Relaxed structures from a DFT study of Er on Si's site in GeSi (F-43m)

They can include metastable forms and reference structures, such as a clean host or a free molecule. Learned potentials proposed many of the starting structures, and made any amorphous part.

A periodic cell (ErGe27Si26, charge -1), relaxed in r2SCAN:
54
Lattice="-8.3202 0 8.3202 0 8.3202 8.3202 -8.3202 8.3202 0" pbc="T T T"
Ge -2.824 5.511 2.8
Ge -8.332 11.032 2.804
Si -6.926 7 4.088
Si -4.189 4.136 4.202
Si -9.705 9.678 4.157
Ge -5.607 5.597 5.508
Ge -8.328 8.285 5.542
Ge -5.563 11.044 5.547
Ge -2.798 8.302 5.57
Ge -11.106 11.006 5.551
Ge -8.348 13.824 5.607
Si -7.016 4.185 6.926
Si -9.713 6.9 6.942
Si -6.959 9.681 6.948
Si -4.184 6.923 6.955
Si -12.511 9.585 6.96
Si -9.764 12.455 6.964
Ge -4.709 3.593 7.492
Ge -5.572 8.297 8.347
Ge -2.764 11.042 8.348
Ge -8.346 11.069 8.335
Ge -5.553 13.839 8.332
Ge -8.381 5.508 8.393
Ge -11.099 8.242 8.367
Ge -16.513 8.374 8.41
Ge -11.07 13.913 8.385
Er -14.8 10.43 9.22
Si -6.962 6.912 9.741
Si -9.728 9.68 9.725
Si -4.171 9.677 9.737
Si -6.949 12.461 9.721
Si -9.648 15.312 9.705
Si -9.748 4.119 9.794
Si -12.514 6.906 9.767
Si -12.484 12.501 9.804
Ge -13.952 8.393 10.955
Ge -8.36 8.282 11.134
Ge -11.114 11.042 11.141
Ge -5.564 11.066 11.116
Ge -8.328 13.861 11.104
Ge -11.091 16.602 11.11
Ge -13.941 13.832 11.169
Si -9.743 6.884 12.523
Si -12.523 9.617 12.476
Si -6.95 9.677 12.504
Si -15.334 12.442 12.537
Si -9.71 12.471 12.493
Si -12.488 15.217 12.501
Ge -8.363 11.036 13.896
Ge -11.116 13.815 13.899
Ge -13.921 16.556 13.88
Si -9.703 9.612 15.302
Si -12.5 12.417 15.285
Si -15.314 15.219 15.293

A periodic cell (ErGe27Si26, charge +1), relaxed in r2SCAN:
54
Lattice="-8.3202 0 8.3202 0 8.3202 8.3202 -8.3202 8.3202 0" pbc="T T T"
Ge -8.315 5.554 2.772
Ge -0.45 2.933 3.226
Si -4.19 4.175 4.126
Si -6.914 7.002 4.077
Si -9.828 9.506 4.284
Ge -5.551 5.618 5.477
Ge -2.775 2.837 5.552
Ge -8.292 8.23 5.602
Ge -5.532 11.026 5.56
Si -6.898 4.138 6.832
Si -12.356 9.498 6.817
Si -4.144 6.928 6.917
Si -9.685 6.812 6.951
Si -6.936 9.675 6.953
Si -9.671 12.498 6.968
Ge -5.085 2.941 7.86
Ge -13.867 5.554 8.322
Ge -2.703 5.623 8.325
Ge -5.545 8.272 8.32
Ge -2.787 11.027 8.305
Ge -8.303 11.075 8.333
Ge -8.274 5.429 8.36
Ge -11.032 8.224 8.351
Ge -16.5 8.484 8.46
Si -9.799 4.136 9.734
Si -6.931 6.889 9.706
Si -12.557 6.995 9.726
Si -9.683 9.676 9.702
Si -4.177 9.675 9.711
Er -15.247 10.698 9.703
Si -12.379 12.458 9.675
Si -6.931 12.492 9.706
Si -9.624 15.321 9.693
Ge -14.003 8.482 10.949
Ge -13.91 13.746 11.049
Ge -11.153 5.613 11.088
Ge -8.317 8.272 11.093
Ge -11.074 11.027 11.107
Ge -5.558 11.074 11.077
Ge -11.151 16.549 11.069
Si -12.506 9.633 12.449
Si -9.719 6.927 12.495
Si -6.924 9.675 12.459
Si -9.682 12.45 12.46
Si -12.498 15.128 12.459
Si -15.287 12.456 12.579
Ge -13.889 16.548 13.809
Ge -11.092 8.332 13.865
Ge -8.329 11.027 13.851
Ge -11.091 13.778 13.866
Ge -16.632 13.939 13.934
Si -9.677 9.634 15.28
Si -12.5 12.449 15.273
Si -15.268 15.32 15.335

A periodic cell (ErGe27Si26, atomic moments summing to 0.6 μB), relaxed in r2SCAN:
54
Lattice="-8.3202 0 8.3202 0 8.3202 8.3202 -8.3202 8.3202 0" pbc="T T T"
Ge -2.814 5.543 2.784
Ge -8.313 5.562 2.769
Ge -8.511 11.082 2.975
Si -6.923 7.029 4.068
Si -4.196 4.157 4.168
Si -9.797 9.637 4.251
Ge -5.586 5.63 5.471
Ge -5.546 11.041 5.544
Ge -8.324 8.277 5.561
Ge -2.783 8.31 5.555
Ge -11.156 11.079 5.606
Ge -8.334 13.862 5.595
Si -6.972 4.195 6.853
Si -9.699 6.866 6.939
Si -4.162 6.922 6.934
Si -12.475 9.51 6.932
Si -6.945 9.681 6.942
Si -9.723 12.476 6.971
Ge -4.856 3.333 7.632
Ge -5.553 8.292 8.328
Ge -2.766 11.041 8.323
Ge -8.323 11.071 8.331
Ge -5.547 13.85 8.324
Ge -8.33 5.486 8.374
Ge -11.062 8.222 8.373
Ge -16.492 8.429 8.409
Ge -11.026 13.949 8.363
Er -14.989 10.554 9.426
Si -6.941 6.911 9.718
Si -9.704 9.681 9.713
Si -4.167 9.681 9.72
Si -6.939 12.475 9.711
Si -9.622 15.345 9.702
Si -9.755 4.122 9.761
Si -12.525 6.931 9.754
Si -12.409 12.512 9.753
Ge -13.952 8.437 10.938
Ge -8.338 8.28 11.113
Ge -11.088 11.038 11.126
Ge -5.559 11.07 11.095
Ge -13.923 13.807 11.112
Ge -11.111 16.597 11.102
Si -9.727 6.901 12.503
Si -12.508 9.627 12.463
Si -6.936 9.679 12.482
Si -15.306 12.446 12.539
Si -9.691 12.478 12.469
Si -12.487 15.186 12.479
Ge -13.919 16.541 13.844
Ge -8.348 11.036 13.866
Ge -11.105 13.802 13.881
Si -9.689 9.625 15.283
Si -12.497 12.43 15.275
Si -15.299 15.247 15.302

A periodic cell (ErGe27Si26, atomic moments summing to 0.6 μB), relaxed in r2SCAN:
54
Lattice="-8.3202 0 8.3202 0 8.3202 8.3202 -8.3202 8.3202 0" pbc="T T T"
Ge -0.681 3.293 3.46
Si -4.144 4.133 4.122
Si -6.877 6.904 4.108
Si -9.711 9.479 4.162
Ge -5.531 5.516 5.5
Ge -2.762 8.29 5.537
Ge -5.518 11.012 5.545
Ge -11.027 11.055 5.481
Ge -8.26 8.194 5.571
Si -12.378 9.605 6.834
Si -6.873 4.095 6.878
Si -9.697 6.841 6.936
Si -4.136 6.878 6.907
Si -6.926 9.655 6.934
Si -9.666 12.455 6.916
Ge -13.654 11.055 8.116
Ge -8.26 5.459 8.303
Ge -11.071 8.25 8.315
Ge -5.525 8.255 8.3
Ge -8.306 11.049 8.315
Ge -2.773 11.017 8.293
Ge -11.044 13.841 8.301
Ge -5.548 13.854 8.324
Ge -16.544 8.414 8.477
Si -12.419 12.417 9.649
Si -9.777 4.17 9.668
Si -6.92 6.885 9.695
Si -12.561 6.997 9.711
Si -9.694 9.657 9.692
Si -4.158 9.657 9.701
Si -6.925 12.451 9.7
Si -9.656 15.224 9.66
Er -15.51 10.545 9.974
Ge -14.013 8.409 10.995
Ge -13.851 13.772 11.031
Ge -11.121 16.512 11.035
Ge -11.16 5.606 11.054
Ge -8.307 8.269 11.084
Ge -11.092 11.015 11.093
Ge -5.541 11.048 11.08
Ge -8.313 13.827 11.091
Si -12.496 9.601 12.448
Si -9.702 6.904 12.477
Si -6.916 9.657 12.47
Si -9.684 12.407 12.46
Si -15.216 12.487 12.55
Si -12.482 15.154 12.468
Ge -13.855 16.57 13.845
Ge -8.316 11.016 13.869
Ge -11.078 13.776 13.853
Ge -16.595 13.931 13.936
Si -9.674 9.604 15.273
Si -12.492 12.449 15.264
Si -15.253 15.325 15.341

A periodic cell (ErGe64Si63, charge +1), relaxed in r2SCAN:
128
Lattice="-11.0936 0 11.0936 0 11.0936 11.0936 -11.0936 11.0936 0" pbc="T T T"
Ge -8.326 5.574 2.768
Ge -11.086 8.368 2.768
Ge -0.438 2.992 3.209
Si -9.68 9.782 4.109
Si -4.179 4.178 4.154
Si -6.942 6.966 4.151
Si -12.608 12.347 4.291
Ge -11.092 5.564 5.534
Ge -5.554 5.579 5.538
Ge -8.324 8.376 5.512
Ge -2.815 2.812 5.591
Ge -11.07 11.058 5.594
Ge -8.301 13.846 5.563
Si -6.938 4.178 6.913
Si -9.715 6.986 6.891
Si -4.161 6.951 6.932
Si -6.932 9.726 6.928
Si -15.254 12.463 6.935
Si -12.485 9.685 6.958
Si -9.711 12.492 6.952
Si -12.475 15.273 6.955
Ge -5.504 2.812 8.28
Ge -8.306 5.619 8.265
Ge -2.765 5.583 8.329
Ge -11.091 8.303 8.341
Ge -5.541 8.345 8.316
Ge -13.859 11.094 8.329
Ge -8.318 11.098 8.325
Ge -11.091 13.88 8.336
Ge -5.551 13.873 8.324
Si -9.689 4.182 9.628
Si -17.897 12.347 9.582
Si -12.473 6.893 9.713
Si -6.93 6.961 9.703
Si -15.228 9.685 9.704
Si -9.709 9.713 9.708
Si -4.153 9.728 9.706
Si -12.476 12.488 9.712
Si -6.937 12.491 9.711
Si -15.233 15.274 9.713
Si -9.706 15.275 9.716
Si -12.469 18.059 9.718
Ge -7.881 2.998 10.653
Ge -11.062 5.512 11.123
Ge -16.653 5.564 11.095
Ge -5.494 5.619 11.081
Ge -13.844 8.302 11.096
Ge -8.321 8.331 11.096
Ge -19.418 8.368 11.1
Ge -2.735 8.378 11.097
Ge -16.593 11.057 11.118
Ge -11.09 11.097 11.098
Ge -5.549 11.1 11.092
Ge -2.787 13.848 11.075
Ge -13.852 13.881 11.096
Ge -8.323 13.877 11.096
Ge -11.087 16.665 11.1
Ge -22.086 11.251 11.195
Si -12.556 4.181 12.496
Si -9.706 6.942 12.481
Si -15.294 6.984 12.472
Si -12.479 9.713 12.479
Si -6.932 9.714 12.482
Si -18.077 9.78 12.507
Si -15.235 12.492 12.476
Si -9.706 12.492 12.481
Si -4.176 12.493 12.486
Er -20.799 13.417 12.477
Si -17.95 15.272 12.465
Si -12.471 15.276 12.481
Si -6.944 15.274 12.481
Si -15.211 18.08 12.486
Si -9.707 18.065 12.48
Si -12.428 20.876 12.457
Ge -8.351 5.508 13.838
Ge -2.818 11.059 13.847
Ge -19.515 11.252 13.764
Ge -13.919 5.618 13.881
Ge -11.091 8.331 13.866
Ge -5.568 8.303 13.865
Ge -16.674 8.374 13.863
Ge -13.861 11.098 13.869
Ge -8.324 11.095 13.864
Ge -16.624 13.846 13.887
Ge -11.092 13.878 13.864
Ge -5.562 13.88 13.865
Ge -13.854 16.661 13.867
Si -18.039 12.445 15.241
Si -12.475 12.491 15.249
Si -6.938 12.487 15.248
Si -15.242 15.269 15.247
Si -9.706 15.274 15.243
Si -18.036 17.987 15.245
Si -12.467 18.058 15.242
Si -12.483 6.961 15.258
Si -15.259 9.726 15.255
Si -9.705 9.714 15.255
Si -20.819 15.27 15.331
Si -15.279 20.779 15.258
Ge -13.871 8.345 16.646
Ge -8.321 8.303 16.621
Ge -16.634 11.115 16.646
Ge -11.094 11.1 16.638
Ge -5.554 11.095 16.633
Ge -13.862 13.873 16.636
Ge -8.322 13.88 16.625
Ge -16.637 16.631 16.643
Ge -13.868 19.411 16.64
Ge -11.106 5.618 16.694
Si -12.481 9.727 18.034
Si -15.254 12.497 18.026
Si -9.701 12.493 18.011
Si -18.034 15.269 18.038
Si -12.472 15.267 18.016
Si -15.254 18.028 18.027
Si -18.023 20.78 18.003
Si -20.795 18.08 18.069
Ge -13.873 11.119 19.407
Ge -8.34 11.06 19.371
Ge -11.11 13.847 19.4
Ge -13.871 16.627 19.41
Ge -19.415 16.66 19.426
Ge -16.64 19.411 19.414
Ge -11.089 8.378 19.452
Si -12.467 12.446 20.814
Si -15.265 15.267 20.808
Si -18.039 18.057 20.813
Si -20.824 20.875 20.853

A periodic cell (ErGe64Si63, atomic moments summing to 0.6 μB), relaxed in r2SCAN:
128
Lattice="-11.0936 0 11.0936 0 11.0936 11.0936 -11.0936 11.0936 0" pbc="T T T"
Ge -5.55 5.551 0.001
Ge -5.552 2.78 2.775
Ge -8.325 5.559 2.772
Ge -2.809 5.583 2.784
Ge -5.554 8.328 2.777
Ge -11.087 8.351 2.772
Ge -0.193 2.824 2.973
Si -9.687 9.768 4.116
Si -4.175 4.172 4.167
Si -6.94 6.946 4.163
Si -12.561 12.439 4.243
Ge -11.095 5.555 5.541
Ge -13.866 8.319 5.548
Ge -8.325 8.369 5.511
Ge -8.321 13.857 5.546
Ge -2.803 2.791 5.579
Ge -5.558 5.555 5.555
Ge -0.01 5.58 5.583
Ge -2.78 8.329 5.556
Ge -11.087 11.082 5.559
Ge -5.544 11.102 5.559
Si -6.941 4.16 6.937
Si -4.166 6.939 6.941
Si -9.717 6.989 6.886
Si -12.478 9.701 6.942
Si -6.936 9.716 6.936
Si -15.245 12.464 6.924
Si -9.713 12.486 6.94
Si -12.486 15.265 6.951
Ge -8.335 5.607 8.268
Ge -2.781 5.555 8.335
Ge -16.642 8.316 8.324
Ge -11.095 8.314 8.329
Ge -5.552 8.326 8.326
Ge -0.003 8.324 8.325
Ge -13.861 11.09 8.322
Ge -8.323 11.097 8.325
Ge -2.787 11.105 8.316
Ge -16.615 13.844 8.294
Ge -11.094 13.873 8.329
Ge -5.55 13.87 8.324
Ge -8.321 16.645 8.325
Si -9.752 4.209 9.643
Si -17.962 12.364 9.646
Si -12.475 6.917 9.714
Si -6.936 6.937 9.712
Si -15.238 9.694 9.707
Si -9.71 9.711 9.71
Si -4.161 9.717 9.71
Si -12.481 12.485 9.709
Si -6.937 12.486 9.712
Si -15.259 15.252 9.715
Si -9.709 15.265 9.713
Si -12.48 18.037 9.714
Ge -7.708 3.303 10.484
Ge -11.106 5.531 11.144
Ge -19.412 8.343 11.096
Ge -13.855 8.309 11.102
Ge -8.321 8.324 11.096
Ge -2.736 8.367 11.097
Ge -16.613 11.048 11.132
Ge -11.094 11.097 11.097
Ge -5.551 11.096 11.098
Ge -22.114 11.153 11.134
Ge -13.861 13.873 11.097
Ge -8.321 13.874 11.096
Ge -2.771 13.858 11.097
Ge -16.589 16.696 11.112
Ge -11.089 16.653 11.101
Er -20.578 13.19 12.229
Si -12.527 4.166 12.532
Si -9.71 6.946 12.486
Si -15.272 6.952 12.482
Si -18.045 9.721 12.522
Si -12.479 9.713 12.483
Si -6.935 9.709 12.486
Si -15.242 12.482 12.481
Si -9.706 12.488 12.48
Si -4.166 12.485 12.486
Si -17.966 15.298 12.531
Si -12.476 15.265 12.483
Si -6.938 15.265 12.484
Si -15.205 18.081 12.49
Si -9.706 18.05 12.482
Si -12.438 20.856 12.465
Ge -19.46 11.17 13.787
Ge -8.367 5.532 13.884
Ge -11.101 8.323 13.876
Ge -13.866 11.09 13.875
Ge -8.32 11.098 13.868
Ge -2.785 11.082 13.862
Ge -16.629 13.832 13.899
Ge -11.092 13.87 13.867
Ge -13.858 16.651 13.87
Ge -16.644 19.407 13.87
Si -12.471 18.046 15.248
Si -12.49 6.942 15.265
Si -15.261 9.713 15.262
Si -9.706 9.713 15.252
Si -18.044 12.436 15.255
Si -12.478 12.486 15.253
Si -6.934 12.487 15.255
Si -20.848 15.26 15.304
Si -15.249 15.266 15.254
Si -9.707 15.264 15.251
Si -18.031 18.011 15.25
Si -15.261 20.794 15.254
Ge -8.324 8.311 16.63
Ge -11.098 11.091 16.64
Ge -5.549 11.089 16.635
Ge -13.867 13.868 16.641
Ge -8.323 13.871 16.636
Ge -16.644 16.634 16.647
Si -12.486 9.715 18.035
Si -15.258 12.488 18.029
Si -9.706 12.481 18.019
Si -18.037 15.253 18.03
Si -12.479 15.264 18.025
Si -20.8 18.045 18.043
Si -15.254 18.03 18.028
Si -18.024 20.788 18.015
Ge -8.355 11.047 19.391
Ge -11.121 13.832 19.407
Ge -13.871 16.635 19.418
Si -12.482 12.435 20.818
Si -15.255 15.253 20.81
Si -18.035 18.037 20.809
Si -20.838 20.807 20.816

A periodic cell (ErGe64Si63, charge -1), relaxed in r2SCAN:
128
Lattice="-11.0936 0 11.0936 0 11.0936 11.0936 -11.0936 11.0936 0" pbc="T T T"
Ge -5.545 2.776 2.772
Ge -8.323 5.553 2.771
Ge -2.802 5.567 2.777
Ge -5.544 8.307 2.776
Ge -11.085 8.354 2.763
Ge -13.847 11.102 2.766
Ge -11.101 13.853 2.783
Si -9.675 9.764 4.107
Si -4.17 4.167 4.167
Si -6.936 6.933 4.166
Si -12.479 12.504 4.157
Ge -8.322 2.779 5.545
Ge -2.764 2.781 5.536
Ge -11.096 5.565 5.537
Ge -13.862 8.324 5.542
Ge -8.321 8.37 5.505
Ge -16.629 11.093 5.538
Ge -11.088 11.101 5.524
Ge -5.564 5.538 5.563
Ge -2.783 8.325 5.555
Ge -5.54 11.1 5.564
Ge -11.1 16.658 5.574
Si -4.174 6.934 6.942
Si -9.715 6.994 6.874
Si -12.472 9.714 6.922
Si -6.934 9.71 6.936
Si -15.217 12.469 6.895
Si -9.707 12.484 6.923
Si -12.492 15.261 6.944
Si -6.949 4.151 6.958
Ge -13.867 5.547 8.319
Ge -2.797 5.541 8.337
Ge -8.376 5.591 8.278
Ge -11.094 8.328 8.309
Ge -5.565 8.316 8.335
Ge -13.859 11.093 8.308
Ge -8.326 11.099 8.319
Ge -2.794 11.101 8.31
Ge -16.616 13.812 8.288
Ge -11.094 13.868 8.317
Ge -11.099 19.398 8.317
Si -9.78 4.189 9.679
Si -12.482 6.941 9.701
Si -6.945 6.911 9.715
Si -15.249 9.71 9.698
Si -9.71 9.707 9.706
Si -4.166 9.71 9.704
Si -18.008 12.394 9.687
Si -12.485 12.485 9.704
Si -6.934 12.482 9.706
Si -15.284 15.243 9.718
Si -9.71 15.258 9.704
Si -12.489 18.025 9.709
Ge -7.514 3.565 10.288
Ge -13.85 2.777 11.099
Ge -16.639 5.549 11.091
Ge -11.135 5.553 11.128
Ge -19.412 8.336 11.091
Ge -13.868 8.325 11.089
Ge -8.318 8.321 11.09
Ge -2.736 8.368 11.091
Ge -22.127 11.149 11.103
Ge -16.636 11.052 11.123
Ge -11.097 11.099 11.091
Ge -5.547 11.098 11.098
Ge -13.87 13.873 11.092
Ge -8.323 13.871 11.092
Ge -11.092 16.647 11.096
Ge -16.603 16.683 11.147
Er -20.343 13.082 11.997
Si -12.435 20.852 12.449
Si -12.502 4.162 12.54
Si -15.26 6.942 12.478
Si -9.71 6.938 12.483
Si -18.032 9.695 12.525
Si -12.482 9.71 12.481
Si -6.934 9.707 12.482
Si -15.257 12.483 12.478
Si -9.71 12.484 12.482
Si -4.152 12.485 12.479
Si -12.482 15.26 12.479
Si -6.934 15.257 12.48
Si -9.705 18.041 12.477
Si -15.198 18.085 12.485
Si -18.003 15.282 12.554
Ge -19.427 11.162 13.796
Ge -8.358 5.552 13.909
Ge -11.103 8.319 13.874
Ge -13.875 11.093 13.869
Ge -8.319 11.099 13.868
Ge -16.636 13.842 13.906
Ge -11.096 13.874 13.868
Ge -13.857 16.66 13.867
Ge -16.629 19.42 13.866
Si -15.245 15.264 15.249
Si -12.468 18.045 15.241
Si -15.243 20.807 15.244
Si -12.493 6.934 15.266
Si -15.263 9.705 15.259
Si -9.707 9.708 15.253
Si -18.033 12.441 15.265
Si -12.479 12.479 15.252
Si -6.931 12.484 15.256
Si -20.861 15.255 15.277
Si -9.708 15.261 15.254
Si -18.023 18.034 15.254
Ge -8.316 8.324 16.642
Ge -11.095 11.092 16.645
Ge -19.419 13.871 16.624
Ge -13.864 13.875 16.634
Ge -16.641 16.641 16.639
Si -12.486 9.706 18.035
Si -15.252 12.491 18.023
Si -9.706 12.483 18.028
Si -18.032 15.251 18.022
Si -12.479 15.263 18.017
Si -20.802 18.035 18.031
Si -15.251 18.029 18.022
Si -18.019 20.804 18.021
Ge -11.134 13.842 19.406
Ge -16.64 13.872 19.413
Ge -19.412 16.645 19.41
Ge -16.64 19.412 19.412
Ge -19.445 22.146 19.408
Si -12.494 12.44 20.804
Si -15.247 15.25 20.806
Si -18.031 18.031 20.803
Si -20.847 20.786 20.802

A periodic cell (ErGe64Si63, charge +1), relaxed in r2SCAN:
128
Lattice="-11.0936 0 11.0936 0 11.0936 11.0936 -11.0936 11.0936 0" pbc="T T T"
Ge -5.56 2.788 2.772
Ge -8.325 5.575 2.769
Ge -2.821 5.612 2.791
Ge -11.083 8.371 2.764
Ge -0.432 3.007 3.201
Si -9.674 9.771 4.117
Si -4.175 4.17 4.16
Si -6.939 6.961 4.154
Si -12.607 12.359 4.288
Ge -8.322 2.788 5.533
Ge -11.091 5.57 5.533
Ge -5.552 5.576 5.541
Ge -8.32 8.368 5.523
Ge -2.818 2.8 5.592
Ge -0.018 5.611 5.595
Ge -11.072 11.062 5.586
Ge -8.304 13.853 5.563
Si -6.933 4.17 6.918
Si -9.71 6.976 6.899
Si -4.161 6.95 6.933
Si -6.93 9.728 6.928
Si -15.251 12.454 6.932
Si -9.712 12.49 6.949
Si -12.482 9.684 6.954
Si -12.48 15.264 6.95
Ge -5.495 2.8 8.27
Ge -8.301 5.609 8.276
Ge -2.768 5.579 8.325
Ge -16.64 8.319 8.319
Ge -11.089 8.306 8.34
Ge -5.541 8.348 8.315
Ge -13.855 11.094 8.327
Ge -8.319 11.101 8.325
Ge -11.09 13.882 8.334
Ge -5.553 13.876 8.326
Si -9.703 4.184 9.637
Si -17.897 12.362 9.578
Si -12.48 6.9 9.709
Si -6.928 6.962 9.703
Si -15.232 9.687 9.701
Si -9.71 9.714 9.708
Si -4.152 9.728 9.704
Si -12.476 12.488 9.71
Si -6.938 12.489 9.713
Si -15.236 15.264 9.707
Si -9.707 15.274 9.715
Si -12.472 18.054 9.714
Ge -7.889 3.012 10.658
Ge -11.071 5.53 11.121
Ge -16.653 5.569 11.096
Ge -5.502 5.608 11.075
Ge -13.849 8.309 11.098
Ge -8.318 8.337 11.094
Ge -19.421 8.37 11.103
Ge -2.746 8.37 11.095
Ge -16.6 11.063 11.114
Ge -11.09 11.102 11.097
Ge -5.55 11.1 11.092
Ge -13.853 13.881 11.096
Ge -8.322 13.882 11.096
Ge -2.791 13.852 11.076
Ge -11.089 16.665 11.098
Ge -11.021 0.144 11.164
Si -12.435 20.865 12.449
Si -12.556 4.184 12.491
Si -15.29 6.978 12.477
Si -9.707 6.951 12.482
Si -12.479 9.715 12.477
Si -6.933 9.715 12.485
Si -18.069 9.771 12.511
Si -15.237 12.491 12.475
Si -9.707 12.493 12.48
Si -4.176 12.49 12.487
Er -20.799 13.353 12.48
Si -17.959 15.276 12.473
Si -12.472 15.273 12.48
Si -6.942 15.273 12.482
Si -15.218 18.07 12.483
Si -9.707 18.06 12.479
Ge -8.346 5.529 13.845
Ge -2.81 11.063 13.846
Ge -19.483 11.237 13.795
Ge -11.095 8.338 13.87
Ge -5.566 8.305 13.864
Ge -16.665 8.37 13.867
Ge -13.862 11.102 13.869
Ge -8.323 11.104 13.864
Ge -16.622 13.853 13.885
Ge -11.091 13.882 13.865
Ge -13.852 16.666 13.866
Si -18.03 12.459 15.25
Si -12.474 12.49 15.249
Si -15.236 15.268 15.245
Si -9.705 15.273 15.245
Si -12.464 18.061 15.239
Si -12.485 6.961 15.259
Si -15.259 9.728 15.257
Si -9.702 9.716 15.254
Si -6.936 12.488 15.25
Si -20.813 15.277 15.327
Si -18.028 17.992 15.255
Si -15.274 20.78 15.255
Ge -13.871 8.348 16.646
Ge -8.324 8.307 16.623
Ge -11.095 11.101 16.638
Ge -5.554 11.094 16.631
Ge -13.861 13.875 16.636
Ge -16.634 16.626 16.647
Ge -13.868 19.412 16.64
Ge -16.631 11.12 16.65
Si -12.482 9.728 18.035
Si -15.254 12.502 18.027
Si -9.7 12.491 18.011
Si -18.036 15.268 18.043
Si -12.472 15.268 18.011
Si -15.253 18.026 18.027
Si -18.023 20.781 18.007
Si -20.798 18.073 18.064
Ge -11.091 8.372 19.443
Ge -13.877 11.122 19.404
Ge -8.339 11.065 19.377
Ge -11.112 13.852 19.395
Ge -13.872 16.627 19.409
Ge -19.415 16.665 19.427
Si -12.476 12.459 20.804
Si -15.268 15.267 20.809
Si -18.04 18.058 20.815
Si -20.829 20.865 20.846

A periodic cell (ErGe64Si63, atomic moments summing to 0.6 μB), relaxed in r2SCAN:
128
Lattice="-11.0936 0 11.0936 0 11.0936 11.0936 -11.0936 11.0936 0" pbc="T T T"
Ge -2.771 2.77 0.004
Ge -5.552 5.554 0.002
Ge -5.551 2.78 2.773
Ge -8.324 5.559 2.774
Ge -2.809 5.583 2.783
Ge -5.55 8.326 2.776
Ge -11.085 8.355 2.767
Ge -0.171 2.824 2.952
Si -9.687 9.757 4.128
Si -4.173 4.167 4.168
Si -6.94 6.945 4.163
Si -12.553 12.455 4.237
Ge -8.323 2.779 5.544
Ge -11.093 5.563 5.539
Ge -13.867 8.32 5.548
Ge -8.322 8.365 5.521
Ge -8.322 13.863 5.546
Ge -2.8 2.789 5.575
Ge -5.559 5.557 5.555
Ge -0.008 5.582 5.582
Ge -2.779 8.332 5.555
Ge -11.092 11.089 5.557
Si -6.939 4.156 6.939
Si -4.166 6.938 6.941
Si -9.713 6.982 6.89
Si -12.479 9.698 6.941
Si -6.932 9.718 6.934
Si -15.238 12.468 6.918
Si -9.711 12.483 6.939
Si -12.486 15.26 6.948
Ge -8.334 5.601 8.275
Ge -2.779 5.558 8.334
Ge -16.643 8.318 8.325
Ge -11.095 8.315 8.329
Ge -5.551 8.331 8.326
Ge -0.002 8.324 8.322
Ge -13.863 11.094 8.32
Ge -8.324 11.098 8.324
Ge -16.607 13.849 8.287
Ge -11.094 13.873 8.327
Ge -5.552 13.872 8.327
Ge -8.321 16.649 8.328
Si -17.956 12.383 9.639
Si -9.752 4.212 9.652
Si -12.48 6.917 9.712
Si -6.936 6.938 9.71
Si -15.243 9.698 9.705
Si -9.711 9.708 9.709
Si -4.16 9.719 9.707
Si -12.482 12.483 9.708
Si -6.938 12.481 9.712
Si -15.257 15.25 9.713
Si -9.709 15.261 9.713
Si -12.48 18.038 9.716
Ge -7.73 3.293 10.509
Ge -11.059 0.044 11.1
Ge -11.112 5.541 11.144
Ge -19.418 8.345 11.099
Ge -13.862 8.314 11.099
Ge -8.321 8.327 11.094
Ge -2.747 8.365 11.097
Ge -16.623 11.059 11.126
Ge -11.095 11.099 11.096
Ge -5.552 11.096 11.098
Ge -13.863 13.873 11.098
Ge -8.322 13.874 11.098
Ge -16.595 16.693 11.107
Ge -11.091 16.653 11.1
Er -20.571 13.094 12.232
Si -12.527 4.164 12.537
Si -15.272 6.949 12.482
Si -9.71 6.948 12.487
Si -18.04 9.713 12.519
Si -12.481 9.709 12.481
Si -6.936 9.706 12.487
Si -15.246 12.482 12.481
Si -9.708 12.484 12.483
Si -4.164 12.482 12.484
Si -17.967 15.305 12.53
Si -12.478 15.262 12.483
Si -6.937 15.261 12.484
Si -9.706 18.044 12.482
Si -15.211 18.075 12.487
Si -12.45 20.846 12.464
Ge -19.426 11.151 13.825
Ge -8.366 5.542 13.887
Ge -11.103 8.327 13.878
Ge -13.869 11.092 13.874
Ge -8.32 11.1 13.87
Ge -2.781 11.092 13.867
Ge -16.629 13.842 13.897
Ge -11.094 13.873 13.869
Ge -13.857 16.66 13.868
Ge -16.646 19.41 13.871
Si -12.468 18.048 15.245
Si -12.49 6.94 15.265
Si -15.262 9.711 15.261
Si -9.704 9.707 15.254
Si -18.033 12.45 15.265
Si -12.479 12.482 15.253
Si -6.932 12.484 15.256
Si -20.851 15.259 15.303
Si -15.246 15.267 15.251
Si -9.707 15.261 15.253
Si -18.029 18.011 15.256
Si -15.258 20.794 15.253
Ge -8.323 8.313 16.638
Ge -11.097 11.093 16.64
Ge -5.546 11.094 16.637
Ge -13.864 13.875 16.637
Ge -16.642 16.634 16.648
Ge -16.63 11.109 16.656
Si -12.485 9.714 18.036
Si -15.255 12.495 18.028
Si -9.707 12.481 18.021
Si -18.037 15.252 18.032
Si -12.478 15.265 18.021
Si -20.801 18.041 18.046
Si -15.254 18.027 18.028
Si -18.022 20.791 18.018
Ge -13.884 11.11 19.403
Ge -8.349 11.06 19.397
Ge -11.12 13.844 19.404
Ge -13.873 16.635 19.416
Si -12.491 12.45 20.805
Si -15.256 15.252 20.811
Si -18.037 18.037 20.812
Si -20.837 20.803 20.811
